Relaxed structures: Ti3TaCo8

One point defect at a time was put into Ti3TaCo8: Co vacancy (site 1 of 4); Co vacancy (site 2 of 4); Co vacancy (site 4 of 4). The perfect cell has 36 atoms. Its lattice was held, and the atoms relaxed.

Ti3TaCo8 (R3m), spin-polarized, relaxed in r2SCAN (doubtful):
{"group": "R3m", "cell": {"a": 4.734, "c": 23.218}, "sites": [["Co", "3a", 0, 0, 0.3125], ["Co", "3a", 0, 0, 0.8124], ["Co", "9b", 0.0004, 0.5002, 0.5625], ["Co", "9b", 0.1667, 0.3335, 0.3958], ["Ta", "3a", 0, 0, 0.1241], ["Ti", "3a", 0, 0, 0.5018], ["Ti", "3a", 0, 0, 0.6257], ["Ti", "3a", 0, 0, 0.9987]]}

A neutral Co vacancy (site 1 of 4) in Ti3TaCo8 (R3m), 36-atom cell, spin-polarized, relaxed in r2SCAN (doubtful):
35
Lattice="-2.3669 1.3666 7.7394 7.1008 -4.0997 0 0 8.1993 0" pbc="T T T"
Co 3.532 -2.039 1.361
Co 2.367 -0.028 1.357
Co 1.207 6.164 1.357
Co 5.911 -2.041 1.458
Co 1.18 2.036 1.455
Co 3.551 2.034 1.462
Co 5.927 2.059 1.455
Co 0.014 4.107 1.462
Co 4.723 4.101 1.458
Ta 0.012 -0.007 2.896
Ta 4.721 -0.007 2.881
Ta 2.367 4.115 2.881
Co 4.732 -2.732 3.385
Co 2.341 1.325 3.384
Co 0.023 5.51 3.384
Ti 2.369 -1.368 3.923
Ti -0.001 2.74 3.904
Ti 4.727 2.731 3.904
Co 4.748 -1.371 5.32
Co 3.539 0.676 5.318
Co 2.351 2.726 5.313
Co -1.185 4.8 5.313
Co 1.184 4.797 5.318
Co 3.562 4.773 5.32
Co -1.164 0.672 5.396
Co 1.162 0.67 5.403
Co 0 6.858 5.403
Ti 2.366 -1.366 6.782
Ti -0.002 2.721 6.767
Ti 4.743 2.741 6.767
Co 4.736 0.005 7.258
Co 2.364 4.096 7.258
Ti 4.707 -2.718 7.729
Ti 2.398 1.383 7.72
Ti 0.001 5.431 7.72

A neutral Co vacancy (site 1 of 4) in Ti3TaCo8 (R3m), 36-atom cell, spin-polarized, relaxed in PBEsol:
35
Lattice="-2.3251 1.3424 7.5935 6.9754 -4.0273 0 0 8.0545 0" pbc="T T T"
Co 2.313 -0.034 1.229
Co 1.186 6.068 1.229
Co 3.44 -1.986 1.432
Co 5.798 -1.991 1.377
Co 1.138 2.006 1.448
Co 5.807 2.039 1.448
Co 4.623 4.029 1.377
Co 3.49 2.006 1.526
Co 0.008 4.029 1.526
Ta -0.042 0.024 2.808
Ta 4.676 0.009 2.798
Ta 2.33 4 2.798
Co 4.658 -2.689 3.328
Co 2.229 1.137 3.325
Co 0.13 5.555 3.325
Ti 2.351 -1.357 3.864
Ti -0.001 2.715 3.87
Ti 4.624 2.67 3.87
Co 2.319 2.68 5.108
Co -1.161 4.706 5.108
Co -1.129 0.652 5.23
Co 3.488 0.656 5.228
Co 1.176 4.706 5.228
Co 4.662 -1.343 5.254
Co 3.493 4.689 5.254
Co 1.137 0.645 5.384
Co 0.009 6.748 5.384
Ti 2.349 -1.356 6.689
Ti 0.003 2.698 6.686
Ti 4.64 2.676 6.686
Co 4.716 0.083 7.118
Co 2.286 3.928 7.118
Ti 4.621 -2.668 7.537
Ti 2.345 1.36 7.532
Ti -0.006 5.343 7.532

A neutral Co vacancy (site 2 of 4) in Ti3TaCo8 (R3m), 36-atom cell, spin-polarized, relaxed in r2SCAN (doubtful):
35
Lattice="-2.3669 1.3666 7.7394 7.1008 -4.0997 0 0 8.1993 0" pbc="T T T"
Co 2.373 -0.004 1.435
Co 1.19 6.146 1.435
Co 3.551 -2.05 1.467
Co 5.913 -2.048 1.467
Co 5.917 2.046 1.451
Co 1.187 2.052 1.451
Co 3.55 2.051 1.452
Co -0.002 4.1 1.452
Co 4.73 4.102 1.467
Ta 0.028 -0.016 2.844
Ta 4.71 0.013 2.881
Ta 2.344 4.114 2.881
Co 4.806 -2.775 3.444
Co 2.361 1.358 3.39
Co 0.004 5.475 3.39
Ti 2.379 -1.374 3.937
Ti -0.028 2.739 3.904
Ti 4.715 2.754 3.904
Co 4.793 -1.421 5.335
Co 3.523 0.646 5.319
Co 1.089 0.713 5.293
Co 2.367 2.735 5.324
Co -1.185 4.782 5.324
Co 1.202 4.825 5.319
Co 3.627 4.759 5.335
Co -0.073 6.9 5.293
Ti 2.351 -1.357 6.797
Ti 0.037 2.732 6.786
Ti 4.754 2.702 6.786
Co -0.05 0.029 7.207
Co 4.726 -0.015 7.256
Co 2.376 4.114 7.256
Ti 4.726 -2.729 7.695
Ti 2.387 1.363 7.713
Ti 0.013 5.45 7.713

A neutral Co vacancy (site 2 of 4) in Ti3TaCo8 (R3m), 36-atom cell, spin-polarized, relaxed in PBEsol:
35
Lattice="-2.3251 1.3424 7.5935 6.9754 -4.0273 0 0 8.0545 0" pbc="T T T"
Co 2.306 0.007 1.329
Co 1.147 6.054 1.329
Co 5.792 -1.998 1.387
Co 3.473 2.03 1.415
Co -0.022 4.032 1.415
Co 4.626 4.037 1.387
Co 1.13 2.025 1.485
Co 5.787 2.036 1.485
Co 3.463 -1.999 1.606
Ta 0.004 -0.002 2.784
Ta 4.661 0.026 2.812
Ta 2.308 4.005 2.812
Co 2.365 1.258 3.318
Co 0.093 5.378 3.318
Co 4.803 -2.773 3.408
Ti 2.321 -1.34 3.828
Ti -0.007 2.706 3.839
Ti 4.629 2.68 3.839
Co 4.683 -1.395 5.227
Co 0.992 0.745 5.167
Co 2.293 2.707 5.162
Co -1.198 4.716 5.162
Co 3.55 4.697 5.227
Co -0.149 6.823 5.167
Co 3.394 0.585 5.279
Co 1.191 4.822 5.279
Ti 2.35 -1.357 6.725
Ti 4.605 2.619 6.693
Ti 0.034 2.757 6.693
Co 0.155 -0.09 7.103
Co 4.721 -0.018 7.118
Co 2.376 3.975 7.118
Ti -2.296 1.326 7.539
Ti 2.31 1.333 7.549
Ti 0 5.387 7.549

A neutral Co vacancy (site 4 of 4) in Ti3TaCo8 (R3m), 36-atom cell, spin-polarized, relaxed in r2SCAN (doubtful):
35
Lattice="-2.3669 1.3666 7.7394 7.1008 -4.0997 0 0 8.1993 0" pbc="T T T"
Co 5.921 -2.053 1.445
Co 2.371 -0.002 1.445
Co -0.069 4.156 1.437
Co 1.1 6.181 1.437
Co 3.645 2.019 1.473
Co 1.208 2.093 1.451
Co 4.808 4.033 1.473
Co 3.525 6.106 1.451
Ta 2.352 4.108 2.848
Ta 0.041 -0.006 2.897
Ta 4.759 -0.033 2.897
Co -0.078 5.511 3.324
Co 2.38 1.376 3.38
Co 4.732 5.45 3.38
Ti 2.397 -1.384 3.918
Ti 0.03 2.716 3.918
Ti 4.72 2.741 3.923
Co 4.734 -1.367 5.319
Co -1.187 0.687 5.323
Co 1.184 0.684 5.319
Co 3.546 0.685 5.323
Co 2.361 2.736 5.332
Co -1.179 4.785 5.305
Co 1.18 4.785 5.304
Co 3.545 4.787 5.332
Co 0.001 6.828 5.305
Ti 2.348 -1.345 6.794
Ti -0.028 2.739 6.794
Ti 4.742 2.728 6.794
Co 4.742 0.012 7.255
Co 2.412 4.073 7.296
Co -0.007 8.187 7.255
Ti 4.711 -2.712 7.712
Ti 2.337 1.376 7.712
Ti 0.012 5.459 7.701

A neutral Co vacancy (site 4 of 4) in Ti3TaCo8 (R3m), 36-atom cell, spin-polarized, relaxed in PBEsol:
35
Lattice="-2.3251 1.3424 7.5935 6.9754 -4.0273 0 0 8.0545 0" pbc="T T T"
Co 1.253 2.099 1.355
Co -0.042 4.079 1.421
Co 3.459 5.92 1.355
Co 1.097 6.051 1.421
Co 5.852 -2.03 1.48
Co 2.359 -0.026 1.48
Co 3.661 1.945 1.47
Co 4.797 3.911 1.47
Ta 0.034 0.022 2.834
Ta 4.648 -0.041 2.834
Ta 2.326 4.027 2.834
Co -0.165 5.465 3.246
Co 2.289 1.432 3.332
Co 4.555 5.357 3.332
Ti 2.337 -1.33 3.858
Ti -0.005 2.668 3.858
Ti 4.656 2.682 3.864
Co 1.181 4.688 5.048
Co 4.675 -1.355 5.23
Co 1.186 0.656 5.23
Co 3.516 0.662 5.156
Co -1.14 8.706 5.156
Co 2.349 2.675 5.307
Co -1.141 4.686 5.257
Co 3.508 4.683 5.307
Co 0.021 6.7 5.257
Ti 0.014 2.691 6.675
Ti 4.629 2.697 6.665
Ti 2.327 6.698 6.675
Co 4.578 0.022 7.118
Co -0.055 0.052 7.118
Co 2.179 4.112 7.129
Ti 2.299 1.28 7.533
Ti -2.285 1.396 7.533
Ti -0.026 5.385 7.504
